Relaxed structures: K3Zn2F7

Biaxial strain was applied to K3Zn2F7 in the (100) plane. Positive strain is tensile. The atoms and the rest of the lattice relaxed, so that the only stress is the imposed one.

K3Zn2F7 (I4/mmm), relaxed in optB88-vdW (SIESTA):
{"group": "I4/mmm", "cell": {"a": 4.097, "c": 21.28}, "sites": [["F", "2b", 0, 0, 0.5], ["F", "4e", 0, 0, 0.3072], ["F", "8g", 0, 0.5, 0.0951], ["K", "2a", 0, 0, 0], ["K", "4e", 0, 0, 0.1848], ["Zn", "4e", 0, 0, 0.4031]]}

K3Zn2F7 (I4/mmm), +0.8% biaxial strain in the (100) plane, relaxed in r2SCAN (our DFT code):
{"group": "Immm", "cell": {"a": 4.028, "b": 4.082, "c": 21.256}, "sites": [["F", "2d", 0, 0.5, 0], ["F", "4i", 0, 0, 0.0948], ["F", "4i", 0, 0, 0.4052], ["F", "4j", 0, 0.5, 0.1911], ["K", "2b", 0, 0.5, 0.5], ["K", "4j", 0, 0.5, 0.3157], ["Zn", "4j", 0, 0.5, 0.0963]]}

K3Zn2F7 (I4/mmm), +0.8% biaxial strain in the (100) plane, relaxed in PBEsol (our DFT code):
{"group": "Immm", "cell": {"a": 4.04, "b": 4.094, "c": 21.196}, "sites": [["F", "2d", 0, 0.5, 0], ["F", "4i", 0, 0, 0.095], ["F", "4i", 0, 0, 0.405], ["F", "4j", 0, 0.5, 0.1915], ["K", "2b", 0, 0.5, 0.5], ["K", "4j", 0, 0.5, 0.3159], ["Zn", "4j", 0, 0.5, 0.0966]]}

K3Zn2F7 (I4/mmm), +0.8% biaxial strain in the (100) plane, relaxed in optB88-vdW (SIESTA):
{"group": "Immm", "cell": {"a": 4.078, "b": 4.13, "c": 21.451}, "sites": [["F", "2c", 0, 0, 0.5], ["F", "4i", 0, 0, 0.3076], ["F", "4j", 0, 0.5, 0.0951], ["F", "4j", 0, 0.5, 0.4047], ["K", "2a", 0, 0, 0], ["K", "4i", 0, 0, 0.1849], ["Zn", "4i", 0, 0, 0.4031]]}

K3Zn2F7 (I4/mmm), +1.6% biaxial strain in the (100) plane, relaxed in r2SCAN (our DFT code):
{"group": "Immm", "cell": {"a": 4.008, "b": 4.115, "c": 21.425}, "sites": [["F", "2c", 0, 0, 0.5], ["F", "4i", 0, 0, 0.3096], ["F", "4j", 0, 0.5, 0.0946], ["F", "4j", 0, 0.5, 0.4053], ["K", "2a", 0, 0, 0], ["K", "4i", 0, 0, 0.1842], ["Zn", "4i", 0, 0, 0.404]]}

K3Zn2F7 (I4/mmm), +1.6% biaxial strain in the (100) plane, relaxed in PBEsol (our DFT code):
{"group": "Immm", "cell": {"a": 4.02, "b": 4.127, "c": 21.365}, "sites": [["F", "2c", 0, 0, 0.5], ["F", "4i", 0, 0, 0.3093], ["F", "4j", 0, 0.5, 0.0948], ["F", "4j", 0, 0.5, 0.4051], ["K", "2a", 0, 0, 0], ["K", "4i", 0, 0, 0.1839], ["Zn", "4i", 0, 0, 0.4037]]}

K3Zn2F7 (I4/mmm), +1.6% biaxial strain in the (100) plane, relaxed in optB88-vdW (SIESTA):
{"group": "Immm", "cell": {"a": 4.058, "b": 4.163, "c": 21.622}, "sites": [["F", "2c", 0, 0, 0.5], ["F", "4i", 0, 0, 0.3082], ["F", "4j", 0, 0.5, 0.0951], ["F", "4j", 0, 0.5, 0.4049], ["K", "2a", 0, 0, 0], ["K", "4i", 0, 0, 0.1848], ["Zn", "4i", 0, 0, 0.4033]]}

K3Zn2F7 (I4/mmm), +2.4% biaxial strain in the (100) plane, relaxed in r2SCAN (our DFT code):
{"group": "Immm", "cell": {"a": 3.99, "b": 4.147, "c": 21.594}, "sites": [["F", "2c", 0, 0, 0.5], ["F", "4i", 0, 0, 0.3104], ["F", "4j", 0, 0.5, 0.0943], ["F", "4j", 0, 0.5, 0.4055], ["K", "2a", 0, 0, 0], ["K", "4i", 0, 0, 0.1839], ["Zn", "4i", 0, 0, 0.4043]]}

K3Zn2F7 (I4/mmm), +2.4% biaxial strain in the (100) plane, relaxed in PBEsol (our DFT code):
{"group": "Immm", "cell": {"a": 4.001, "b": 4.159, "c": 21.533}, "sites": [["F", "2c", 0, 0, 0.5], ["F", "4i", 0, 0, 0.31], ["F", "4j", 0, 0.5, 0.0945], ["F", "4j", 0, 0.5, 0.4052], ["K", "2a", 0, 0, 0], ["K", "4i", 0, 0, 0.1837], ["Zn", "4i", 0, 0, 0.404]]}

K3Zn2F7 (I4/mmm), +2.4% biaxial strain in the (100) plane, relaxed in optB88-vdW (SIESTA):
{"group": "Immm", "cell": {"a": 4.038, "b": 4.196, "c": 21.792}, "sites": [["F", "2c", 0, 0, 0.5], ["F", "4i", 0, 0, 0.3088], ["F", "4j", 0, 0.5, 0.0949], ["F", "4j", 0, 0.5, 0.4051], ["K", "2a", 0, 0, 0], ["K", "4i", 0, 0, 0.1847], ["Zn", "4i", 0, 0, 0.4035]]}

K3Zn2F7 (I4/mmm), +2.4% biaxial strain in the (100) plane, other dimensions held, relaxed in r2SCAN (our DFT code):
{"group": "Immm", "cell": {"a": 4.05, "b": 4.147, "c": 21.594}, "sites": [["F", "2d", 0, 0.5, 0], ["F", "4i", 0, 0, 0.0942], ["F", "4i", 0, 0, 0.4059], ["F", "4j", 0, 0.5, 0.189], ["K", "2b", 0, 0.5, 0.5], ["K", "4j", 0, 0.5, 0.3168], ["Zn", "4j", 0, 0.5, 0.0954]]}

K3Zn2F7 (I4/mmm), +2.4% biaxial strain in the (100) plane, other dimensions held, relaxed in PBEsol (our DFT code):
{"group": "Immm", "cell": {"a": 4.062, "b": 4.159, "c": 21.533}, "sites": [["F", "2c", 0, 0, 0.5], ["F", "4i", 0, 0, 0.3107], ["F", "4j", 0, 0.5, 0.0943], ["F", "4j", 0, 0.5, 0.4056], ["K", "2a", 0, 0, 0], ["K", "4i", 0, 0, 0.1828], ["Zn", "4i", 0, 0, 0.4043]]}

K3Zn2F7 (I4/mmm), +2.4% biaxial strain in the (100) plane, other dimensions held, relaxed in optB88-vdW (SIESTA):
{"group": "Immm", "cell": {"a": 4.098, "b": 4.196, "c": 21.792}, "sites": [["F", "2d", 0, 0.5, 0], ["F", "4i", 0, 0, 0.0947], ["F", "4i", 0, 0, 0.4053], ["F", "4j", 0, 0.5, 0.1906], ["K", "2b", 0, 0.5, 0.5], ["K", "4j", 0, 0.5, 0.3159], ["Zn", "4j", 0, 0.5, 0.0962]]}
